Crystal record: SnPb7Si4 (P1)

This crystal was built from Ge2Si (Imma; itself made from Ge by substitution) by replacing 12.5% of the Ge by Sn in an ordered pattern, then replacing Ge by Pb.

Structure relaxed by r2SCAN in our DFT code. Also run on that structure: rev-vdW-DF2 (VASP). Relaxed separately: PBEsol (our DFT code) and the machine-learned potential MACE-MPA-0.

Computing times, on virtual CPUs of a shared AMD EPYC server
Method | k-points | One run
r2SCAN (our DFT code) | 6×5×6 | 3.5 min on 2 CPUs
r2SCAN (VASP) | 6×5×6 | not given
PBEsol (our DFT code) | 6×5×6 | 2 min on 2 CPUs
rev-vdW-DF2 (VASP) | 6×5×6 | not given
r2SCAN+rVV10 (VASP) | 6×5×6 | not given
HLE17 (VASP) | 6×5×6 | not given
HSE06 (our DFT code) | 6×5×6 | 5.7 min on 12 CPUs
N12-SX (VASP) | 3×3×3 | not given
MACE-MPA-0 | n/a | under 1 s on 1 CPU
One run is the wall time to compute the 12-atom cell from scratch, at fixed geometry with those k-points, plus any analysis of its bands, orbitals and charges, which differs between methods.

An atom moved by 0.8 Å as the cell relaxed, so its bonds may not be those that it was built with. The cell's proportions changed by 53% as it relaxed. The relaxed crystal lies within 0.1 Å of the higher symmetry Cm. In a test of crystals so near a higher symmetry, about one in twenty had stopped over 1 meV per atom short of its minimum. The density of states is a broadened average over interpolated bands, and can be 20% or more from the value at the Fermi level itself.

The crystal is triclinic (P1). Its primitive cell in extended XYZ format, in Å:
12
Lattice="-8.2049 0.6019 1.1691 3.8448 0.5639 -7.3516 4.6375 -7.0115 0.139" pbc="T T T"
Si 3.154 -3.086 -3.998
Si -2.886 -3.135 0.262
Si 3.139 -2.789 -6.302
Si -2.886 -2.762 -2.037
Sn 3.733 -5.719 -0.155
Pb 1.532 -5.17 -3.255
Pb -1.239 -0.668 -2.702
Pb -3.514 -0.071 -5.934
Pb 0.627 -5.431 -0.177
Pb -1.659 -4.816 -3.406
Pb 1.965 -0.957 -2.752
Pb -0.302 -0.47 -5.802

Property | r2SCAN | PBEsol | MACE-MPA-0 | rev-vdW-DF2
Formation energy (eV/atom) | 0.224 | 0.256 | 0.239 | n/a
Volume per atom (Å³) | 30.57 | 29.93 | 31.25 | n/a
Density of states within 0.4 eV of E_F (states/eV per atom) | 0.36 | 0.39 | n/a | 0.40

It has no band gap in r2SCAN. It has none in HSE06 either.

At 0 K, MACE-MPA-0 finds a vibration that is very soft or unstable. In r2SCAN it is unstable against its elements.